Relaxed structures: FeMoO4

One point defect at a time was put into FeMoO4: O vacancy (site 4 of 5); Fe interstitial. The perfect cell has 24 atoms. Its lattice was held, and the atoms relaxed.

FeMoO4 (C2/m), spin-polarized, relaxed in PBEsol:
{"group": "C2/m", "cell": {"a": 9.607, "b": 8.758, "c": 7.637, "beta": 114.07}, "sites": [["Fe", "4g", 0, 0.1972, 0], ["Fe", "4i", 0.197, 0, 0.345], ["Mo", "4h", 0, 0.2127, 0.5], ["Mo", "4i", 0.2139, 0, 0.8602], ["O", "4i", 0.1503, 0, 0.5826], ["O", "4i", 0.1543, 0, 0.0671], ["O", "8j", 0.0056, 0.1516, 0.7437], ["O", "8j", 0.1553, 0.3394, 0.5751], ["O", "8j", 0.1596, 0.3446, 0.0809]]}

A neutral O vacancy (site 4 of 5) in FeMoO4 (C2/m), 24-atom cell, spin-polarized, relaxed in r2SCAN (doubtful):
23
Lattice="4.8163 -4.4213 -0.3682 4.8163 4.4213 -0.3682 -2.523 0 7.191" pbc="T T T"
O 5.923 1.095 -0.007
O 1.273 -0.098 0.345
Mo 7.385 0.267 0.479
O 4.191 -3.066 1.472
O 4.184 3.145 1.527
Fe 1.091 -0.053 2.369
O 7.151 0.035 2.417
O 2.254 1.464 2.709
O 2.286 -1.433 2.809
Mo 3.557 2.539 3.208
Mo 3.601 -2.528 3.297
O 4.874 -1.401 3.62
O 4.83 1.419 3.634
Fe 6.095 0.016 4.092
O 0.007 0.051 4.123
O 3.02 3.074 4.946
O 3.009 -3.031 5.041
O 5.787 -0.097 6.019
Mo -0.099 -0.002 6.056
O 1.026 -1.302 6.393
O 0.795 1.455 6.438
Fe 2.141 -2.816 6.757
Fe 2.265 2.641 6.806

A neutral O vacancy (site 4 of 5) in FeMoO4 (C2/m), 24-atom cell, spin-polarized, relaxed in PBEsol:
23
Lattice="4.7876 -4.3791 -0.3895 4.7876 4.3791 -0.3895 -2.5389 0 7.2022" pbc="T T T"
O 6.077 1.268 0.064
O 1.207 -0.035 0.357
Mo 7.527 0.331 0.419
O 4.096 3.139 1.427
O 4.178 -2.927 1.51
O 7.133 0.041 2.348
Fe 1.073 0.01 2.368
O 2.239 1.461 2.716
O 2.227 -1.377 2.863
Mo 3.533 2.562 3.184
Mo 3.511 -2.497 3.335
O 4.829 -1.388 3.613
O 4.826 1.435 3.568
Fe 6.026 0.015 4.006
O -0.022 0.032 4.113
O 2.961 3.043 4.95
O 2.986 -3.015 5.064
O 5.55 -0.187 5.904
Mo -0.15 -0.055 6.064
O 0.931 -1.417 6.394
O 0.873 1.327 6.433
Fe 1.931 -2.97 6.722
Fe 2.246 2.563 6.79

A neutral Fe interstitial in FeMoO4 (C2/m), 24-atom cell, spin-polarized, relaxed in r2SCAN (doubtful):
25
Lattice="4.8163 -4.4213 -0.3682 4.8163 4.4213 -0.3682 -2.523 0 7.191" pbc="T T T"
Fe 4.866 2.747 -0.279
Fe 4.886 -2.711 -0.188
O 6.165 -1.184 -0.14
O 6.208 1.497 0.246
O 1.404 0.019 0.55
Mo 7.306 0.161 0.51
O 4.08 -2.937 1.511
O 4.183 3.159 1.569
Fe 1.227 -0.099 2.487
O 7.19 0.032 2.479
O 2.279 1.491 2.838
Mo 3.788 -2.6 3.348
O 2.401 -1.28 3.341
Mo 3.596 2.571 3.29
O 4.85 1.415 3.71
O 5.026 -1.432 3.809
O 0.051 0.049 4.119
Fe 6.154 0.039 4.175
O 3.093 -3.118 5.135
O 3.075 3.111 5.056
Fe 2.741 -1.025 5.316
O 5.91 0.041 6.144
Mo -0.08 0.072 6.132
O 1.068 -1.379 6.266
O 1.068 1.362 6.461

A neutral Fe interstitial in FeMoO4 (C2/m), 24-atom cell, spin-polarized, relaxed in PBEsol:
25
Lattice="4.7876 -4.3791 -0.3895 4.7876 4.3791 -0.3895 -2.5389 0 7.2022" pbc="T T T"
Fe 4.857 2.711 -0.313
Fe 4.874 -2.699 -0.214
O 6.11 -1.162 -0.14
O 6.214 1.506 0.213
O 1.44 0.028 0.52
Mo 7.259 0.12 0.477
O 4.092 -2.897 1.529
O 4.156 3.134 1.546
O 7.131 0.028 2.412
Fe 1.134 -0.036 2.459
O 2.257 1.469 2.836
Mo 3.704 -2.543 3.334
O 2.323 -1.281 3.277
Mo 3.566 2.553 3.277
O 4.843 1.406 3.695
O 4.986 -1.412 3.788
O 0.004 0.062 4.131
Fe 6.101 0.037 4.168
O 3.058 3.07 5.046
O 3.029 -3.114 5.101
Fe 2.638 -1.053 5.267
Mo -0.083 0.045 6.127
O 5.851 0.058 6.159
O 1.007 -1.393 6.331
O 1.057 1.365 6.447
